Relaxed structures: Sc9Al3O2

In Sc9Al3O2, every Sc atom was replaced by Fe, In or Lu. Each began in the structure of Sc9Al3O2, and the atoms and the lattice relaxed within its symmetry.

Lu9Al3O2 (P-3m1), held on the lattice of Sc9Al3O2, relaxed in PBEsol (VASP):
{"group": "P-3m1", "cell": {"a": 6.171, "c": 7.565}, "sites": [["Al", "1a", 0, 0, 0], ["Al", "2d", "1/3", "2/3", 0.667], ["Lu", "3e", 0, 0.5, 0], ["Lu", "6i", 0.1647, 0.3294, 0.3356], ["O", "2d", "1/3", "2/3", 0.1668]]}
